Crystal record: BaSrRhNiO6 (F-43m)

BaSrRhNiO6 was modelled from Ba2IrNiO6 (Fm-3m) by replacing 50% of the Ba by Sr in an ordered pattern, then replacing Ir by Rh.

Method
The geometry is from PBEsol (our DFT code, 420 eV cutoff) under symmetry constraints. Values from the machine-learned potential PET-OMat-S follow a separate relaxation.

Computing times, on virtual CPUs of a shared AMD EPYC server
Method | k-points | One run
PBEsol (our DFT code) | 7×7×7 | 45 s on 1 CPU
r2SCAN (our DFT code) | 7×7×7 | 36 s on 1 CPU
rMGGAC (VASP) | 7×7×7 | not given
HSE06 (our DFT code) | 7×7×7 | 61 s on 8 CPUs
RPA@r2SCAN (VASP) | n/a | not given
PET-OMat-S | n/a | under 1 s on 1 CPU
One run is the wall time to compute the 10-atom cell from scratch, at fixed geometry with those k-points, plus any analysis of its bands, orbitals and charges, which differs between methods. The RPA's time for a cell covers about twenty starts of its program, on the primitive cell and several k-meshes, which count as one run.

PBEsol often misses the gap of magnetic compounds like this one. Bulk BaSrRhNiO6 was computed with parallel spins. At its relaxed geometry under PBEsol, one antiparallel start ends about 30 meV per magnetic atom higher, and no other order was tried. A review of the runs doubts the spin moment per atom, formation energy and volume per atom from AM05 (VASP), as the run may have ended in a false, metastable or unconverged electronic or spin state.

Properties
Formation energy (eV/atom): PBEsol gives −1.630
Spin moment per atom (μB): PBEsol gives 0.43
Volume per atom (Å³): PBEsol gives 11.96, PET-OMat-S gives 12.95

It has no band gap in PBEsol, and the states at the Fermi level are mainly O p, Ni d and Rh d. In VASP, PBEsol gives a spin moment per atom of 0.37 μB. AM05 in the program VASP disagrees on the spin moment per atom, giving 0.00 μB. r2SCAN in our DFT code disagrees on the band gap, giving 0.29 eV. PBEsol+DMFT in the program w2dynamics has no result, as it moved more charge than its fixed density allows.

Stability
At 0 K, PBEsol finds it unstable, with imaginary vibration at the zone centre (down to 101i cm⁻¹), though r2SCAN in our DFT code finds no imaginary vibration at the zone centre. The RPA's numerical error is about 5 meV per atom in a crystal with a clear gap and 15 in one without (40 in a magnetic metal), or at times three times that, so it doesn't resolve smaller differences. Its formation energies count from magnetic elements whose own energies can be 0.1 to 0.2 eV per atom off. In RPA@r2SCAN (VASP), at the PBEsol geometry and so with some strain energy, this crystal's formation energy from the elements is −1.718 eV/atom.

Structure
The crystal is cubic (F-43m). Its primitive cell in JSON:
{"lattice_angstrom": [[0.0, 3.9106, 3.9106], [3.9106, 0.0, 3.9106], [3.9106, 3.9106, 0.0]], "species": ["O", "O", "O", "O", "O", "O", "Ni", "Sr", "Ba", "Rh"], "fractional": [[0.7496, 0.2504, 0.2504], [0.2504, 0.7496, 0.7496], [0.2504, 0.7496, 0.2504], [0.7496, 0.2504, 0.7496], [0.2504, 0.2504, 0.7496], [0.7496, 0.7496, 0.2504], [0.0, 0.0, 0.0], [0.25, 0.25, 0.25], [0.75, 0.75, 0.75], [0.5, 0.5, 0.5]]}